Relaxed structures: ScAgCdAl

Films of ScAgCdAl with (110) faces were cut to different thicknesses. Each has the bulk's composition, and bare surfaces. The in-plane lattice was held at the bulk's, and all atoms relaxed.

The (110) surface of ScAgCdAl (F-43m), 4.7 Å film, relaxed in PBEsol (VASP):
8
Lattice="6.6432 0 0 0 4.6974 0 0 0 15.3493" pbc="T T F"
Al 1.817 0 6.171
Ag 4.76 0 6.218
Cd 0.104 2.349 6.429
Sc 3.284 2.349 6.994
Sc 6.606 0 8.356
Cd 3.426 0 8.92
Ag 1.438 2.349 9.132
Al 5.138 2.349 9.178

The (110) surface of ScAgCdAl (F-43m), 7.0 Å film, relaxed in PBEsol (VASP):
12
Lattice="6.6432 0 0 0 4.6974 0 0 0 17.6986" pbc="T T F"
Al 1.604 0 6.288
Cd 0.063 2.349 6.513
Sc 3.289 2.349 6.506
Ag 5.001 0 6.607
Sc 0.061 0 8.849
Cd 3.226 0 8.849
Ag 1.701 2.349 8.849
Al 4.991 2.349 8.849
Ag 5.001 0 11.092
Cd 0.063 2.349 11.185
Sc 3.289 2.349 11.192
Al 1.604 0 11.41

The (110) surface of ScAgCdAl (F-43m), 9.4 Å film, relaxed in PBEsol (VASP):
16
Lattice="6.6432 0 0 0 4.6974 0 0 0 20.0479" pbc="T T F"
Al 1.598 0 6.179
Ag 4.967 0 6.487
Cd 0.106 2.349 6.557
Sc 3.252 2.349 6.564
Sc 0.057 0 8.705
Cd 3.267 0 8.783
Al 4.978 2.349 8.882
Ag 1.705 2.349 9.025
Ag 5.027 0 11.023
Al 1.656 0 11.166
Sc 3.378 2.349 11.343
Cd 6.589 2.349 11.265
Cd 3.428 0 13.491
Sc 6.573 0 13.484
Ag 1.646 2.349 13.56
Al 4.919 2.349 13.869
